Relaxed structures: BeH2

One point defect at a time was put into BeH2: F interstitial; O interstitial. The perfect cell has 48 atoms. Its lattice was held, and the atoms relaxed.

BeH2 (I-42d), relaxed in r2SCAN+D3(BJ):
{"group": "I-42d", "cell": {"a": 3.945, "c": 5.988}, "sites": [["Be", "4a", 0, 0, 0], ["H", "8d", 0.1764, 0.75, 0.125]]}

A neutral F interstitial in BeH2 (I-42d), 48-atom cell, relaxed in r2SCAN:
49
Lattice="-8.0044 0 0 0 -8.0044 0 -4.0022 -4.0022 6.0539" pbc="T T T"
Be -7.726 -3.828 0.364
H -0.572 -6.806 0.608
H -4.585 -3.058 0.601
H -3.23 -1.079 0.63
H -0.703 -2.892 0.732
H -4.566 -7.084 0.767
H -3.224 -5.073 0.768
H -7.311 -0.867 0.768
H -7.098 -4.869 1.073
Be -3.934 -2.074 1.377
Be -3.896 -6.08 1.521
Be -7.921 -5.936 1.536
Be -7.97 -1.889 1.504
H -6.909 -2.71 2.015
H -4.929 -9.395 2.137
H -2.955 -2.764 2.133
H -6.97 -6.733 2.248
H -8.99 -9.309 2.276
H -2.877 -6.74 2.275
H -4.908 -5.403 2.263
H -8.922 -5.335 2.342
Be -2.006 -2.071 2.939
Be -5.955 -1.999 2.923
Be -5.931 -6.085 2.983
Be -9.929 -6.027 3.066
H -6.879 -8.98 3.357
H -5.376 -3.131 3.569
H -5.261 -7.145 3.673
H -9.285 -3.073 3.673
F -2.698 -9.015 3.817
H -6.596 -5.154 3.835
H -2.656 -5.034 3.777
H -9.274 -6.992 3.881
Be -6.078 -8.153 4.241
Be -9.95 -4.026 4.49
Be -5.966 -4.046 4.474
H -5.093 -9.161 4.641
Be -9.971 -7.97 4.674
H -10.917 -11.292 5.227
H -6.975 -11.349 5.196
H -6.916 -7.541 5.199
H -8.955 -8.78 5.314
H -8.965 -4.695 5.264
H -4.924 -4.603 5.258
H -4.783 -8.606 5.449
H -10.845 -7.218 5.512
Be -11.945 -11.906 6.001
Be -7.916 -8.133 6.012
Be -7.93 -4.047 5.993

A neutral F interstitial in BeH2 (I-42d), 48-atom cell, relaxed in PBEsol:
49
Lattice="-7.8588 0 0 0 -7.8588 0 -3.9294 -3.9294 5.9074" pbc="T T T"
Be -7.592 -3.747 0.416
H -0.639 -6.682 0.568
H -4.593 -2.996 0.563
H -3.094 -1.064 0.587
H -4.553 -6.96 0.743
H -3.086 -4.976 0.758
H -0.759 -2.832 0.776
H -7.086 -0.849 0.755
H -6.892 -4.809 1.056
Be -3.865 -2.036 1.321
Be -3.824 -5.972 1.481
Be -7.787 -5.84 1.496
Be -7.802 -1.828 1.513
H -6.752 -2.737 1.948
H -4.822 -9.147 2.085
H -2.898 -2.782 2.054
H -8.825 -9.032 2.242
H -6.869 -6.698 2.21
H -2.823 -6.693 2.221
H -4.827 -5.231 2.193
H -8.768 -5.163 2.282
Be -5.829 -5.974 2.901
Be -5.814 -1.959 2.881
Be -1.971 -2.028 2.852
Be -9.751 -5.918 2.995
H -6.807 -8.801 3.235
H -5.17 -3.115 3.452
H -5.091 -7.004 3.589
H -9.044 -3.014 3.568
F -2.703 -8.853 3.738
H -6.555 -5.058 3.738
H -2.688 -4.935 3.671
H -9.049 -6.861 3.812
Be -5.956 -7.992 4.15
Be -9.765 -3.956 4.37
Be -5.844 -3.981 4.364
H -5.03 -9.067 4.489
Be -9.807 -7.818 4.597
H -6.842 -11.062 5.047
H -10.709 -11.023 5.1
H -6.813 -7.324 5.062
H -8.795 -4.69 5.12
H -4.827 -4.621 5.135
H -8.803 -8.697 5.199
H -4.744 -8.457 5.352
H -10.684 -7.009 5.397
Be -7.779 -3.971 5.829
Be -11.725 -11.701 5.853
Be -7.777 -7.991 5.873

A neutral F interstitial in BeH2 (I-42d), 48-atom cell, relaxed in r2SCAN+D3(BJ):
49
Lattice="-7.8896 0 0 0 -7.8896 0 -3.9448 -3.9448 5.9875" pbc="T T T"
Be -7.605 -3.769 0.373
H -0.599 -6.717 0.599
H -4.551 -3.016 0.587
H -3.157 -1.062 0.626
H -0.714 -2.852 0.732
H -4.535 -6.979 0.759
H -3.146 -5.004 0.758
H -7.172 -0.853 0.761
H -6.959 -4.813 1.052
Be -3.881 -2.048 1.359
Be -3.841 -5.992 1.504
Be -7.81 -5.854 1.51
Be -7.851 -1.854 1.497
H -6.806 -2.698 1.996
H -4.858 -9.234 2.114
H -2.916 -2.758 2.107
H -8.868 -9.141 2.249
H -6.877 -6.665 2.226
H -2.837 -6.674 2.249
H -4.836 -5.29 2.237
H -8.799 -5.225 2.303
Be -5.849 -5.99 2.945
Be -5.863 -1.969 2.903
Be -1.979 -2.045 2.901
Be -9.784 -5.941 3.025
H -6.803 -8.847 3.322
H -5.259 -3.093 3.533
H -5.158 -7.03 3.637
H -9.124 -3.027 3.634
H -2.644 -4.966 3.734
F -2.689 -8.885 3.775
H -9.11 -6.894 3.831
H -6.54 -5.072 3.782
Be -5.991 -8.022 4.199
Be -9.808 -3.971 4.441
Be -5.882 -3.991 4.425
H -5.026 -9.045 4.592
Be -9.826 -7.852 4.624
H -6.879 -11.157 5.136
H -10.766 -11.106 5.165
H -8.817 -8.681 5.244
H -6.807 -7.396 5.155
H -8.842 -4.659 5.213
H -4.858 -4.582 5.202
H -4.719 -8.502 5.406
H -10.688 -7.084 5.453
Be -11.778 -11.743 5.932
Be -7.797 -8.018 5.946
Be -7.82 -3.988 5.929

A neutral O interstitial in BeH2 (I-42d), 48-atom cell, relaxed in r2SCAN:
49
Lattice="-8.0044 0 0 0 -8.0044 0 -4.0022 -4.0022 6.0539" pbc="T T T"
Be -7.991 -7.982 0.011
Be -3.963 -8.002 0.033
H -4.806 -2.968 0.544
H -7.338 -4.972 0.701
H -3.41 -4.964 0.686
H -0.688 -2.962 0.709
H -4.678 -7.008 0.772
H -0.68 -6.983 0.754
H -7.333 -0.984 0.765
H -3.32 -0.995 0.785
Be -4.095 -2.054 1.401
Be -8 -5.963 1.478
Be -4.02 -5.973 1.476
Be -8.016 -1.992 1.502
H -5.113 -9.337 2.136
H -6.993 -6.628 2.232
H -8.991 -5.278 2.239
H -8.979 -9.342 2.301
H -2.996 -6.583 2.251
H -4.99 -5.284 2.269
O -3.029 -2.798 2.26
H -7.042 -2.702 2.257
H -3.293 -3.659 2.594
Be -9.971 -5.962 3.009
Be -6.005 -5.968 3.012
Be -6.051 -1.975 2.972
Be -9.948 -2.05 3.096
H -6.708 -8.974 3.733
H -2.675 -8.97 3.734
H -9.326 -6.98 3.749
H -5.333 -6.985 3.744
H -6.675 -4.975 3.783
H -2.582 -4.933 3.801
H -5.357 -2.952 3.755
H -9.224 -2.948 3.963
Be -10.032 -7.983 4.487
Be -6.025 -7.983 4.493
Be -5.994 -3.967 4.529
Be -9.919 -3.974 4.649
H -9.014 -8.705 5.164
H -7.032 -7.304 5.233
H -4.951 -4.633 5.239
H -10.967 -11.309 5.343
H -6.979 -11.318 5.321
H -5.033 -8.651 5.267
H -11.019 -7.298 5.255
H -8.977 -4.715 5.387
Be -8.072 -7.984 5.931
Be -4.021 -7.969 6.009

A neutral O interstitial in BeH2 (I-42d), 48-atom cell, relaxed in PBEsol:
49
Lattice="-7.8588 0 0 0 -7.8588 0 -3.9294 -3.9294 5.9074" pbc="T T T"
Be -3.895 -7.855 0.032
Be -7.854 -7.836 0.02
H -4.789 -2.933 0.517
H -3.263 -4.892 0.644
H -0.751 -6.857 0.747
H -7.128 -4.882 0.68
H -0.749 -2.902 0.69
H -7.118 -0.964 0.748
H -4.679 -6.883 0.752
H -3.188 -0.971 0.769
Be -4.029 -2.02 1.348
Be -7.857 -5.851 1.443
Be -3.945 -5.868 1.434
Be -7.865 -1.954 1.466
H -5.025 -9.098 2.073
H -6.868 -6.582 2.177
H -2.945 -6.551 2.199
H -8.832 -5.102 2.184
H -4.895 -5.109 2.206
O -2.964 -2.775 2.198
H -6.916 -2.729 2.21
H -8.809 -9.097 2.25
H -3.217 -3.651 2.543
Be -9.79 -5.857 2.934
Be -5.894 -5.856 2.935
Be -5.942 -1.938 2.903
Be -9.757 -9.865 3.04
H -6.664 -8.805 3.641
H -2.701 -8.791 3.639
H -5.153 -6.858 3.643
H -9.073 -6.848 3.664
H -6.628 -4.881 3.688
H -2.613 -4.854 3.724
H -5.185 -2.886 3.676
H -8.987 -2.904 3.885
Be -9.849 -7.83 4.382
Be -5.91 -7.834 4.377
Be -5.887 -3.893 4.421
Be -9.748 -3.905 4.559
H -8.841 -8.627 5.015
H -4.937 -8.566 5.136
H -10.814 -7.082 5.135
H -6.897 -7.089 5.102
H -4.866 -4.626 5.117
H -10.784 -11.021 5.215
H -6.863 -11.035 5.184
H -8.828 -4.712 5.281
Be -7.917 -7.848 5.77
Be -3.947 -7.82 5.863

A neutral O interstitial in BeH2 (I-42d), 48-atom cell, relaxed in r2SCAN+D3(BJ):
49
Lattice="-7.8896 0 0 0 -7.8896 0 -3.9448 -3.9448 5.9875" pbc="T T T"
Be -7.88 -7.866 0.011
Be -3.906 -7.887 0.033
H -4.766 -2.932 0.538
H -0.701 -6.881 0.747
H -7.202 -4.897 0.695
H -3.328 -4.903 0.666
H -0.707 -2.915 0.699
H -4.644 -6.91 0.762
H -7.198 -0.967 0.756
H -3.242 -0.98 0.776
Be -4.041 -2.024 1.38
Be -7.886 -5.874 1.462
Be -3.961 -5.89 1.456
Be -7.9 -1.961 1.485
H -5.038 -9.172 2.114
H -6.893 -6.561 2.208
H -2.953 -6.523 2.226
H -8.864 -5.17 2.217
H -4.915 -5.178 2.239
O -2.983 -2.779 2.232
H -6.94 -2.689 2.232
H -8.848 -9.177 2.278
H -3.248 -3.637 2.568
Be -5.963 -1.945 2.942
Be -9.827 -5.879 2.976
Be -5.918 -5.881 2.978
Be -9.802 -9.908 3.068
H -6.641 -8.843 3.693
H -2.669 -8.839 3.694
H -9.159 -6.883 3.706
H -5.225 -6.884 3.702
H -6.608 -4.9 3.738
H -5.25 -2.905 3.719
H -2.575 -4.873 3.77
H -9.064 -2.911 3.92
Be -9.89 -7.866 4.437
Be -5.937 -7.867 4.443
Be -5.908 -3.908 4.48
Be -9.779 -3.92 4.603
H -8.886 -8.609 5.105
H -4.96 -8.556 5.211
H -10.863 -7.16 5.195
H -6.931 -7.168 5.175
H -4.883 -4.597 5.183
H -10.814 -11.116 5.282
H -6.881 -11.124 5.262
H -8.849 -4.678 5.333
Be -7.954 -7.873 5.863
Be -3.963 -7.851 5.943
